Orthorhombic SnI3Br from first principles

SnI3Br was derived from SnCl3Br (Pmn21) by replacing Cl by I.

Method
VASP relaxed the cell in r2SCAN+D3(BJ), with PBE PAW potentials (Br, Sn_d, I), a 520 eV cutoff, Gaussian smearing of 0.02 eV. That geometry also served for the hybrid HSE06+D3(BJ) (VASP). A copy was also relaxed with rev-vdW-DF2 (VASP) and the machine-learned potential PET-MAD-S 1.6+D3(BJ).

Computing times, on virtual CPUs of a shared AMD EPYC server
Method | k-points | One run
r2SCAN+D3(BJ) (VASP) | 3×3×4 | not given
r2SCAN+D3(BJ) (GPAW) | 3×3×4 | 7.8 min on 8 CPUs
rev-vdW-DF2 (VASP) | 3×3×4 | not given
GLLB-SC (GPAW) | 3×3×4 | 2.8 min on 2 CPUs
TM (VASP) | 3×3×4 | not given
r2SCANh (VASP) | 2×2×2 | not given
HSE06+D3(BJ) (VASP) | 2×2×2 | not given
PET-MAD-S 1.6+D3(BJ) | n/a | under 1 s on 1 CPU
One run is the wall time to compute the 10-atom cell from scratch, at fixed geometry with those k-points, plus any analysis of its bands, orbitals and charges, which differs between methods.

Spin-orbit coupling is left out of the properties listed below, though the crystal holds I. The formation energy's elemental references include the Br2 molecule and the I2 molecule.

Properties
Method | Band gap (eV) | Formation energy (eV/atom) | Volume per atom (Å³)
r2SCAN+D3(BJ) | 2.23 | −0.766 | 44.90
HSE06+D3(BJ) | 2.90 | n/a | n/a
rev-vdW-DF2 | 1.57 | −0.716 | 43.54
PET-MAD-S 1.6+D3(BJ) | n/a | −0.768 | 43.72

In r2SCAN+D3(BJ) the gap is nearly direct; the valence edge is mainly I p; the conduction edge is mainly I p and Sn s.

Stability
At 0 K, PET-MAD-S 1.6+D3(BJ) finds a vibration that is very soft or unstable.

Structure
The crystal is orthorhombic (Pmn21). Its primitive cell in extended XYZ format, in Å:
10
Lattice="8.7725 0 0 0 7.1884 0 0 0 7.1206" pbc="T T T"
I 0 5.848 2.673
I 4.386 1.34 6.233
I 2.166 4.814 6.151
I 2.22 2.375 2.59
I 6.606 4.814 6.151
I 6.553 2.375 2.59
Br 0 1.208 6.348
Br 4.386 5.98 2.787
Sn 0 6.046 0.004
Sn 4.386 1.142 3.564

Sn has 1 Br at 2.48 and 3 I at 2.68 Å.